Relaxed structures: Fe2Co3Cu3

One point defect at a time was put into Fe2Co3Cu3: Fe vacancy (next to 4 Co and 8 Cu); Co vacancy (next to 4 Co, 4 Cu and 4 Fe); Fe-on-Cu antisite (next to 2 Co, 6 Cu and 4 Fe). The perfect cell has 32 atoms. Its lattice was held, and the atoms relaxed.

Fe2Co3Cu3 (P4mm), spin-polarized, relaxed in PBEsol:
{"group": "P4mm", "cell": {"a": 3.554, "c": 6.951}, "sites": [["Co", "1b", 0.5, 0.5, 0.5056], ["Co", "2c", 0, 0.5, 0.7498], ["Cu", "1b", 0.5, 0.5, 0.9985], ["Cu", "2c", 0, 0.5, 0.2507], ["Fe", "1a", 0, 0, 0.513], ["Fe", "1a", 0, 0, 0.9819]]}

A neutral Fe vacancy (next to 4 Co and 8 Cu) in Fe2Co3Cu3 (P4mm), 32-atom cell, spin-polarized, relaxed in PBEsol:
{"group": "I4mm", "cell": {"a": 7.107, "c": 13.902}, "sites": [["Co", "8c", 0.2489, 0.2489, 0.7475], ["Co", "8d", 0, 0.2439, 0.1258], ["Co", "8d", 0, 0.2489, 0.6233], ["Cu", "8c", 0.2456, 0.2456, 0.0007], ["Cu", "8d", 0, 0.2492, 0.8754], ["Cu", "8d", 0, 0.2516, 0.3753], ["Fe", "2a", 0, 0, 0.2454], ["Fe", "2a", 0, 0, 0.5075], ["Fe", "2a", 0, 0, 0.7437], ["Fe", "4b", 0, 0.5, 0.0101], ["Fe", "4b", 0, 0.5, 0.2413]]}

A neutral Co vacancy (next to 4 Co, 4 Cu and 4 Fe) in Fe2Co3Cu3 (P4mm), 32-atom cell, spin-polarized, relaxed in PBEsol:
{"group": "I4mm", "cell": {"a": 7.107, "c": 13.902}, "sites": [["Co", "2a", 0, 0, 0.9981], ["Co", "4b", 0, 0.5, 0.4983], ["Co", "8d", 0, 0.2462, 0.3758], ["Co", "8d", 0, 0.2509, 0.8754], ["Cu", "2a", 0, 0, 0.2508], ["Cu", "2a", 0, 0, 0.7501], ["Cu", "4b", 0, 0.5, 0.2516], ["Cu", "8d", 0, 0.2485, 0.6228], ["Cu", "8d", 0, 0.2511, 0.1253], ["Fe", "8c", 0.2488, 0.2488, 0.9929], ["Fe", "8c", 0.2493, 0.2493, 0.7588]]}

A neutral Fe-on-Cu antisite (next to 2 Co, 6 Cu and 4 Fe) in Fe2Co3Cu3 (P4mm), 32-atom cell, spin-polarized, relaxed in PBEsol:
32
Lattice="0 7.1072 0 -7.1072 0 0 3.5536 3.5536 6.951" pbc="T T T"
Cu -5.33 1.781 0.015
Cu -1.777 1.774 0.005
Cu -5.33 5.327 0.015
Cu -1.777 5.333 0.005
Fe -3.539 3.554 0.1
Fe -0.014 3.554 0.1
Fe -3.558 7.107 0.129
Fe 0.004 7.107 0.129
Co -3.557 1.775 1.742
Co 0.003 1.775 1.742
Co -5.33 3.554 1.731
Co -1.777 3.554 1.733
Co -3.557 5.332 1.742
Co 0.003 5.332 1.742
Co -5.33 7.107 1.747
Co -1.777 7.107 1.747
Co -1.777 1.776 3.426
Fe -3.567 3.554 3.386
Fe 0.013 3.554 3.386
Co -1.777 5.331 3.426
Fe -3.554 7.107 3.415
Fe 0 7.107 3.415
Co -5.33 1.764 3.45
Co -5.33 5.344 3.45
Cu -1.777 3.554 5.205
Cu 1.777 3.554 5.212
Cu -3.547 5.319 5.212
Cu -0.007 5.319 5.212
Cu -1.777 7.107 5.213
Fe 1.777 7.107 5.155
Cu -3.547 8.895 5.212
Cu -0.007 8.895 5.212
